Relaxed structures: SrIn2

The outermost plane of In on both faces of a (10-10) film of SrIn2 was replaced by Mg, Hg or Bi. The film has 12 atoms in its cell. They relaxed, at the in-plane lattice that an earlier step gave it.

A (10-10) film of SrIn2, about 9 Å thick, relaxed in PBEsol (VASP):
12
Lattice="5.0019 0 0 0 7.9451 0 0 0 20.2194" pbc="T T F"
In 0 4.389 6.324
In 0 7.529 6.324
Sr 2.501 1.986 7.519
Sr 2.501 5.959 8.002
In 0 0.276 9.312
In 0 3.697 9.312
In 2.501 4.248 10.907
In 2.501 7.669 10.907
Sr 0 1.986 12.218
Sr 0 5.959 12.7
In 2.501 0.416 13.895
In 2.501 3.556 13.895

A (10-10) film of SrIn2, about 9 Å thick, with Mg for the outermost In, relaxed in PBEsol (VASP):
12
Lattice="5.0019 0 0 0 7.9451 0 0 0 20.5708" pbc="T T F"
Mg 0 4.363 6.407
Mg 0 7.555 6.407
Sr 2.501 1.986 8.04
Sr 2.501 5.959 8.263
In 0 0.232 9.453
In 0 3.741 9.453
In 2.501 4.204 11.118
In 2.501 7.713 11.118
Sr 0 1.986 12.307
Sr 0 5.959 12.531
Mg 2.501 0.39 14.164
Mg 2.501 3.583 14.164

A (10-10) film of SrIn2, about 9 Å thick, with Hg for the outermost In, relaxed in PBEsol (VASP):
12
Lattice="5.0019 0 0 0 7.9451 0 0 0 20.5708" pbc="T T F"
Hg 0 4.406 6.549
Hg 0 7.511 6.549
Sr 2.501 1.986 7.835
Sr 2.501 5.959 8.056
In 0 0.312 9.548
In 0 3.66 9.548
In 2.501 4.285 11.023
In 2.501 7.633 11.023
Sr 0 1.986 12.515
Sr 0 5.959 12.736
Hg 2.501 0.434 14.022
Hg 2.501 3.539 14.022

A (10-10) film of SrIn2, about 9 Å thick, with Bi for the outermost In, relaxed in PBEsol (VASP):
12
Lattice="5.0019 0 0 0 7.9451 0 0 0 20.5708" pbc="T T F"
Bi 0 4.29 6.664
Bi 0 7.628 6.664
Sr 2.501 1.986 7.616
Sr 2.501 5.959 8.153
In 0 0.395 9.555
In 0 3.578 9.555
In 2.501 4.367 11.016
In 2.501 7.55 11.016
Sr 0 1.986 12.418
Sr 0 5.959 12.954
Bi 2.501 0.317 13.906
Bi 2.501 3.655 13.906
